Relaxed structures: Mg2NiH4

In Mg2NiH4, every Mg atom was replaced by Ca, Zn or Cd. Each began in the structure of Mg2NiH4, and the atoms and the lattice relaxed within its symmetry.

Mg2NiH4 (Cmmm), unstable to distortion according to a learned potential, relaxed in PBEsol:
{"group": "Cmmm", "cell": {"a": 6.126, "b": 6.361, "c": 6.484}, "sites": [["H", "4g", 0.2485, 0.5, 0], ["H", "4h", 0.2481, 0, 0.5], ["H", "4i", 0, 0.24, 0], ["H", "4l", 0, 0.5, 0.2635], ["Mg", "8m", 0.25, 0.25, 0.2562], ["Ni", "2a", 0, 0, 0], ["Ni", "2c", 0, 0.5, 0.5]]}

Cd2NiH4 (Cmmm), held on the lattice of Mg2NiH4, relaxed in PBEsol:
{"group": "Cmmm", "cell": {"a": 6.126, "b": 6.361, "c": 6.484}, "sites": [["Cd", "8m", 0.25, 0.25, 0.264], ["H", "4g", 0.2491, 0, 0], ["H", "4h", 0.2476, 0, 0.5], ["H", "4i", 0, 0.237, 0], ["H", "4l", 0, 0.5, 0.2639], ["Ni", "2a", 0, 0, 0], ["Ni", "2c", 0, 0.5, 0.5]]}
